Relaxed structures: HgZn2CdTe4

In HgZn2CdTe4, every Hg atom was replaced by Be or Mg. Each began in the structure of HgZn2CdTe4, and the atoms and the lattice relaxed within its symmetry.

HgZn2CdTe4 (Pm), relaxed in revPBE0:
{"group": "Pm", "cell": {"a": 6.397, "b": 4.51, "c": 9.046, "beta": 90.02}, "sites": [["Cd", "1a", 0.4999, 0, 0.7415], ["Hg", "1b", 0.9984, 0.5, 0.0096], ["Te", "1a", 0.2341, 0, 0.4879], ["Te", "1a", 0.2682, 0, 0.0105], ["Te", "1b", 0.7334, 0.5, 0.2621], ["Te", "1b", 0.7683, 0.5, 0.739], ["Zn", "1a", 0.4982, 0, 0.2572], ["Zn", "1b", 0.9994, 0.5, 0.4923]]}

BeZn2CdTe4 (Pm), relaxed in PBEsol:
{"group": "Pm", "cell": {"a": 6.092, "b": 4.259, "c": 8.554, "beta": 90.0}, "sites": [["Be", "1b", 0.0031, 0.5, 0.007], ["Cd", "1a", 0.5022, 0, 0.7612], ["Te", "1a", 0.7493, 0, 0.4885], ["Te", "1a", 0.7895, 0, 0.0132], ["Te", "1b", 0.2102, 0.5, 0.7626], ["Te", "1b", 0.2467, 0.5, 0.236], ["Zn", "1a", 0.5, 0, 0.2399], ["Zn", "1b", 0.999, 0.5, 0.4917]]}

BeZn2CdTe4 (Pm), relaxed in r2SCAN:
{"group": "Pm", "cell": {"a": 6.15, "b": 4.296, "c": 8.632, "beta": 90.01}, "sites": [["Be", "1b", 0.9962, 0.5, 0.0071], ["Cd", "1a", 0.498, 0, 0.7608], ["Te", "1a", 0.2118, 0, 0.0133], ["Te", "1a", 0.2503, 0, 0.4882], ["Te", "1b", 0.7527, 0.5, 0.2365], ["Te", "1b", 0.79, 0.5, 0.7622], ["Zn", "1a", 0.4996, 0, 0.2403], ["Zn", "1b", 0.0014, 0.5, 0.4916]]}

MgZn2CdTe4 (Pm), relaxed in HSE06:
{"group": "Pm", "cell": {"a": 6.326, "b": 4.462, "c": 8.977, "beta": 90.03}, "sites": [["Cd", "1a", 0.5013, 0, 0.7433], ["Mg", "1b", 0.9993, 0.5, 0.0077], ["Te", "1a", 0.7386, 0, 0.0114], ["Te", "1a", 0.765, 0, 0.4884], ["Te", "1b", 0.2286, 0.5, 0.7419], ["Te", "1b", 0.2638, 0.5, 0.2587], ["Zn", "1a", 0.5012, 0, 0.2567], ["Zn", "1b", 0.0022, 0.5, 0.492]]}

MgZn2CdTe4 (Pm), relaxed in PBEsol:
{"group": "Pm", "cell": {"a": 6.255, "b": 4.413, "c": 8.899, "beta": 90.04}, "sites": [["Cd", "1a", 0.5019, 0, 0.7419], ["Mg", "1b", 0.9999, 0.5, 0.0082], ["Te", "1a", 0.7343, 0, 0.0119], ["Te", "1a", 0.7666, 0, 0.4878], ["Te", "1b", 0.2283, 0.5, 0.7401], ["Te", "1b", 0.2656, 0.5, 0.2607], ["Zn", "1a", 0.5011, 0, 0.2581], ["Zn", "1b", 0.0022, 0.5, 0.4914]]}

MgZn2CdTe4 (Pm), relaxed in r2SCAN:
{"group": "Pm", "cell": {"a": 6.304, "b": 4.448, "c": 8.964, "beta": 90.05}, "sites": [["Cd", "1a", 0.5018, 0, 0.7423], ["Mg", "1b", 0.9992, 0.5, 0.0082], ["Te", "1a", 0.7368, 0, 0.0122], ["Te", "1a", 0.7664, 0, 0.4875], ["Te", "1b", 0.227, 0.5, 0.7412], ["Te", "1b", 0.2648, 0.5, 0.2597], ["Zn", "1a", 0.5013, 0, 0.2575], ["Zn", "1b", 0.0027, 0.5, 0.4914]]}

MgZn2CdTe4 (Pm), relaxed in revPBE0:
{"group": "Pm", "cell": {"a": 6.368, "b": 4.489, "c": 9.03, "beta": 90.02}, "sites": [["Cd", "1a", 0.501, 0, 0.7433], ["Mg", "1b", 0.9991, 0.5, 0.0077], ["Te", "1a", 0.7387, 0, 0.0113], ["Te", "1a", 0.7649, 0, 0.4885], ["Te", "1b", 0.2287, 0.5, 0.742], ["Te", "1b", 0.2637, 0.5, 0.2586], ["Zn", "1a", 0.5014, 0, 0.2566], ["Zn", "1b", 0.0025, 0.5, 0.492]]}
